Relaxed structures: SnSi4Ge5

In SnSi4Ge5, one Si atom in 16 (site 1 of 4) was replaced by Al or Ga. All runs used one cell of 40 atoms, in which the atoms and the lattice relaxed.

SnSi4Ge5 (R3m), relaxed in r2SCAN (our DFT code):
{"group": "R3m", "cell": {"a": 3.999, "c": 49.153}, "sites": [["Ge", "3a", 0, 0, 0.054], ["Ge", "3a", 0, 0, 0.248], ["Ge", "3a", 0, 0, 0.452], ["Ge", "3a", 0, 0, 0.6455], ["Ge", "3a", 0, 0, 0.85], ["Si", "3a", 0, 0, 0.1991], ["Si", "3a", 0, 0, 0.403], ["Si", "3a", 0, 0, 0.5971], ["Si", "3a", 0, 0, 0.8011], ["Sn", "3a", 0, 0, 0.0003]]}

SnSi4Ge5 (R3m), relaxed in LDA (CP2K):
{"group": "R3m", "cell": {"a": 3.946, "c": 48.489}, "sites": [["Ge", "3a", 0, 0, 0.15], ["Ge", "3a", 0, 0, 0.3542], ["Ge", "3a", 0, 0, 0.5481], ["Ge", "3a", 0, 0, 0.7519], ["Ge", "3a", 0, 0, 0.9461], ["Si", "3a", 0, 0, 0.199], ["Si", "3a", 0, 0, 0.4028], ["Si", "3a", 0, 0, 0.5971], ["Si", "3a", 0, 0, 0.8009], ["Sn", "3a", 0, 0, 0.9997]]}

Al substituting for Si (site 1 of 4) in SnSi4Ge5 (R3m), 1 in 16, relaxed in r2SCAN (our DFT code):
{"group": "R3m", "cell": {"a": 7.986, "c": 49.453}, "sites": [["Al", "3a", 0, 0, 0.4033], ["Ge", "3a", 0, 0, 0.0549], ["Ge", "3a", 0, 0, 0.2482], ["Ge", "3a", 0, 0, 0.4529], ["Ge", "3a", 0, 0, 0.6438], ["Ge", "3a", 0, 0, 0.8494], ["Ge", "9b", 0.0024, 0.5012, 0.85], ["Ge", "9b", 0.167, 0.3339, 0.7851], ["Ge", "9b", 0.167, 0.334, 0.9786], ["Ge", "9b", 0.1673, 0.3346, 0.5807], ["Ge", "9b", 0.1677, 0.3354, 0.3877], ["Si", "3a", 0, 0, 0.1996], ["Si", "3a", 0, 0, 0.596], ["Si", "3a", 0, 0, 0.8007], ["Si", "9b", 0.0004, 0.5002, 0.5971], ["Si", "9b", 0.0043, 0.5021, 0.4028], ["Si", "9b", 0.1669, 0.3339, 0.532], ["Si", "9b", 0.167, 0.334, 0.1347], ["Sn", "3a", 0, 0, 0.0014], ["Sn", "9b", 0.1689, 0.3377, 0.3346]]}

Al substituting for Si (site 1 of 4) in SnSi4Ge5 (R3m), 1 in 16, relaxed in PBEsol (our DFT code):
{"group": "R3m", "cell": {"a": 7.973, "c": 49.398}, "sites": [["Al", "3a", 0, 0, 0.9033], ["Ge", "3a", 0, 0, 0.1436], ["Ge", "3a", 0, 0, 0.3493], ["Ge", "3a", 0, 0, 0.555], ["Ge", "3a", 0, 0, 0.7482], ["Ge", "3a", 0, 0, 0.953], ["Ge", "9b", 0.0026, 0.5013, 0.35], ["Ge", "9b", 0.167, 0.334, 0.4786], ["Ge", "9b", 0.167, 0.334, 0.2851], ["Ge", "9b", 0.1674, 0.3348, 0.0806], ["Ge", "9b", 0.1676, 0.3352, 0.8878], ["Si", "3a", 0, 0, 0.0957], ["Si", "3a", 0, 0, 0.3006], ["Si", "3a", 0, 0, 0.6997], ["Si", "9b", 0.0006, 0.5003, 0.097], ["Si", "9b", 0.0043, 0.5022, 0.9028], ["Si", "9b", 0.1669, 0.3337, 0.6347], ["Si", "9b", 0.167, 0.3339, 0.0319], ["Sn", "3a", 0, 0, 0.5016], ["Sn", "9b", 0.1691, 0.3382, 0.8347]]}

Al substituting for Si (site 1 of 4) in SnSi4Ge5 (R3m), 1 in 16, relaxed in HSE06 (our DFT code):
{"group": "R3m", "cell": {"a": 7.991, "c": 49.509}, "sites": [["Al", "3a", 0, 0, 0.4033], ["Ge", "3a", 0, 0, 0.0549], ["Ge", "3a", 0, 0, 0.2482], ["Ge", "3a", 0, 0, 0.453], ["Ge", "3a", 0, 0, 0.6437], ["Ge", "3a", 0, 0, 0.8494], ["Ge", "9b", 0.0024, 0.5012, 0.85], ["Ge", "9b", 0.167, 0.334, 0.7851], ["Ge", "9b", 0.167, 0.334, 0.9786], ["Ge", "9b", 0.1673, 0.3347, 0.5807], ["Ge", "9b", 0.1678, 0.3356, 0.3877], ["Si", "3a", 0, 0, 0.1996], ["Si", "3a", 0, 0, 0.5959], ["Si", "3a", 0, 0, 0.8007], ["Si", "9b", 0.0005, 0.5002, 0.5971], ["Si", "9b", 0.0041, 0.5021, 0.4028], ["Si", "9b", 0.1669, 0.3339, 0.532], ["Si", "9b", 0.1669, 0.3339, 0.1347], ["Sn", "3a", 0, 0, 0.0015], ["Sn", "9b", 0.169, 0.3379, 0.3347]]}

Al substituting for Si (site 1 of 4) in SnSi4Ge5 (R3m), 1 in 16, relaxed in LDA (CP2K):
{"group": "R3m", "cell": {"a": 7.888, "c": 48.749}, "sites": [["Al", "3a", 0, 0, 0.9031], ["Ge", "3a", 0, 0, 0.1441], ["Ge", "3a", 0, 0, 0.3494], ["Ge", "3a", 0, 0, 0.5546], ["Ge", "3a", 0, 0, 0.7484], ["Ge", "3a", 0, 0, 0.9528], ["Ge", "9b", 0.0025, 0.5012, 0.35], ["Ge", "9b", 0.1669, 0.3339, 0.479], ["Ge", "9b", 0.167, 0.334, 0.285], ["Ge", "9b", 0.1673, 0.3347, 0.0809], ["Ge", "9b", 0.1674, 0.3348, 0.8874], ["Si", "3a", 0, 0, 0.0961], ["Si", "3a", 0, 0, 0.3006], ["Si", "3a", 0, 0, 0.6998], ["Si", "9b", 0.0005, 0.5003, 0.0973], ["Si", "9b", 0.0042, 0.5021, 0.9025], ["Si", "9b", 0.1669, 0.3339, 0.6346], ["Si", "9b", 0.1669, 0.3339, 0.0321], ["Sn", "3a", 0, 0, 0.5013], ["Sn", "9b", 0.1688, 0.3377, 0.8344]]}

Ga substituting for Si (site 1 of 4) in SnSi4Ge5 (R3m), 1 in 16, relaxed in r2SCAN (our DFT code):
{"group": "R3m", "cell": {"a": 7.979, "c": 49.437}, "sites": [["Ga", "3a", 0, 0, 0.4033], ["Ge", "3a", 0, 0, 0.0549], ["Ge", "3a", 0, 0, 0.248], ["Ge", "3a", 0, 0, 0.4526], ["Ge", "3a", 0, 0, 0.6439], ["Ge", "3a", 0, 0, 0.8494], ["Ge", "9b", 0.002, 0.501, 0.8499], ["Ge", "9b", 0.1667, 0.3334, 0.3879], ["Ge", "9b", 0.167, 0.334, 0.7851], ["Ge", "9b", 0.1671, 0.3342, 0.9786], ["Ge", "9b", 0.1672, 0.3345, 0.5807], ["Si", "3a", 0, 0, 0.1995], ["Si", "3a", 0, 0, 0.5961], ["Si", "3a", 0, 0, 0.8007], ["Si", "9b", 0.0003, 0.5002, 0.5971], ["Si", "9b", 0.0039, 0.5019, 0.4028], ["Si", "9b", 0.1669, 0.3338, 0.532], ["Si", "9b", 0.1671, 0.3342, 0.1346], ["Sn", "3a", 0, 0, 0.0014], ["Sn", "9b", 0.1686, 0.3372, 0.3347]]}

Ga substituting for Si (site 1 of 4) in SnSi4Ge5 (R3m), 1 in 16, relaxed in PBEsol (our DFT code):
{"group": "R3m", "cell": {"a": 7.967, "c": 49.383}, "sites": [["Ga", "3a", 0, 0, 0.5966], ["Ge", "3a", 0, 0, 0.1507], ["Ge", "3a", 0, 0, 0.3562], ["Ge", "3a", 0, 0, 0.5474], ["Ge", "3a", 0, 0, 0.7519], ["Ge", "3a", 0, 0, 0.945], ["Ge", "9b", 0.0007, 0.5004, 0.5482], ["Ge", "9b", 0.0009, 0.5005, 0.3548], ["Ge", "9b", 0.0013, 0.5007, 0.7527], ["Ge", "9b", 0.1668, 0.3337, 0.2787], ["Ge", "9b", 0.1677, 0.3355, 0.4834], ["Si", "3a", 0, 0, 0.1994], ["Si", "3a", 0, 0, 0.4041], ["Si", "3a", 0, 0, 0.8005], ["Si", "9b", 0.0005, 0.5003, 0.8014], ["Si", "9b", 0.0007, 0.5004, 0.1988], ["Si", "9b", 0.1669, 0.3338, 0.7363], ["Si", "9b", 0.1687, 0.3373, 0.9305], ["Sn", "3a", 0, 0, 0.9984], ["Sn", "9b", 0.0043, 0.5022, 0.9985]]}

Ga substituting for Si (site 1 of 4) in SnSi4Ge5 (R3m), 1 in 16, relaxed in HSE06 (our DFT code):
{"group": "R3m", "cell": {"a": 7.985, "c": 49.496}, "sites": [["Ga", "3a", 0, 0, 0.5967], ["Ge", "3a", 0, 0, 0.1506], ["Ge", "3a", 0, 0, 0.3562], ["Ge", "3a", 0, 0, 0.5473], ["Ge", "3a", 0, 0, 0.7519], ["Ge", "3a", 0, 0, 0.9452], ["Ge", "9b", 0.0006, 0.5003, 0.9455], ["Ge", "9b", 0.0007, 0.5003, 0.5482], ["Ge", "9b", 0.0009, 0.5004, 0.3548], ["Ge", "9b", 0.0012, 0.5006, 0.7526], ["Ge", "9b", 0.1677, 0.3354, 0.4834], ["Si", "3a", 0, 0, 0.1993], ["Si", "3a", 0, 0, 0.404], ["Si", "3a", 0, 0, 0.8005], ["Si", "9b", 0.0005, 0.5002, 0.8013], ["Si", "9b", 0.0007, 0.5004, 0.1987], ["Si", "9b", 0.1669, 0.3337, 0.7363], ["Si", "9b", 0.1686, 0.3371, 0.9305], ["Sn", "3a", 0, 0, 0.9985], ["Sn", "9b", 0.0042, 0.5021, 0.9986]]}

Ga substituting for Si (site 1 of 4) in SnSi4Ge5 (R3m), 1 in 16, relaxed in LDA (CP2K):
{"group": "R3m", "cell": {"a": 7.882, "c": 48.734}, "sites": [["Ga", "3a", 0, 0, 0.0969], ["Ge", "3a", 0, 0, 0.0476], ["Ge", "3a", 0, 0, 0.2517], ["Ge", "3a", 0, 0, 0.4454], ["Ge", "3a", 0, 0, 0.6506], ["Ge", "3a", 0, 0, 0.8557], ["Ge", "9b", 0.0007, 0.5004, 0.0484], ["Ge", "9b", 0.0008, 0.5004, 0.8543], ["Ge", "9b", 0.0012, 0.5006, 0.2524], ["Ge", "9b", 0.1669, 0.3337, 0.7791], ["Ge", "9b", 0.1677, 0.3354, 0.9834], ["Si", "3a", 0, 0, 0.3004], ["Si", "3a", 0, 0, 0.6994], ["Si", "3a", 0, 0, 0.9038], ["Si", "9b", 0.0005, 0.5002, 0.3012], ["Si", "9b", 0.0008, 0.5004, 0.6988], ["Si", "9b", 0.1669, 0.3337, 0.2361], ["Si", "9b", 0.1686, 0.3372, 0.4308], ["Sn", "3a", 0, 0, 0.4988], ["Sn", "9b", 0.0039, 0.5019, 0.4988]]}
